Computed properties of AgCuN (P63/mmc)

AgCuN was derived from AgZnN (P63mc; itself made from LiZnSb by substitution) by replacing Zn by Cu.

How was it computed?
The geometry is from PBEsol (our DFT code, 420 eV cutoff) under symmetry constraints. Values from the machine-learned potential PET-OMat-S, r2SCAN (our DFT code) and PBE (VASP) follow a separate relaxation.

Computing times, on virtual CPUs of a shared Intel Xeon (Granite Rapids) server
Method | k-points | One run
PBEsol (our DFT code) | 14×14×5 | 60 s on 1 CPU
PBE (VASP) | 14×14×5 | not given
r2SCAN (our DFT code) | 14×14×5 | 1.8 min on 1 CPU
PET-OMat-S | n/a | under 1 s on 1 CPU
One run is the wall time to compute the 6-atom cell from scratch, at fixed geometry with those k-points, plus any analysis of its bands, orbitals and charges, which differs between methods.

A machine-learned potential finds that this structure, once disturbed, distorts and gains at least 184 meV per atom. The density of states is a broadened average over interpolated bands, and can be 20% or more from the value at the Fermi level itself.

What does the calculation predict?
Method | Formation energy (eV/atom) | Volume per atom (Å³) | Density of states at E_F (states/eV per atom) | Highest phonon at Γ (cm⁻¹)
PBEsol | 0.754 | 12.49 | 0.61 | 513
PET-OMat-S | 0.745 | 13.05 | n/a | 476
r2SCAN | n/a | 12.84 | 0.60 | n/a
PBE | 0.785 | 13.31 | 0.63 | n/a

It has no band gap in PBEsol, and the states at the Fermi level are mainly N p and Cu d.

What is known of its stability?
At 0 K, PBEsol finds no imaginary vibration at the zone centre, though PET-OMat-S finds it unstable against strain. In PBEsol it is unstable against its elements.

Where are the atoms?
data_AgCuN
_symmetry_space_group_name_H-M 'P63/mmc'
_symmetry_Int_Tables_number 194
_cell_length_a 3.241
_cell_length_b 3.241
_cell_length_c 8.235
_cell_angle_alpha 90
_cell_angle_beta 90
_cell_angle_gamma 120
loop_
_atom_site_label
_atom_site_fract_x
_atom_site_fract_y
_atom_site_fract_z
N1 0.3333 0.6667 0.25
Cu1 0.6667 0.3333 0.25
Ag1 0 0 0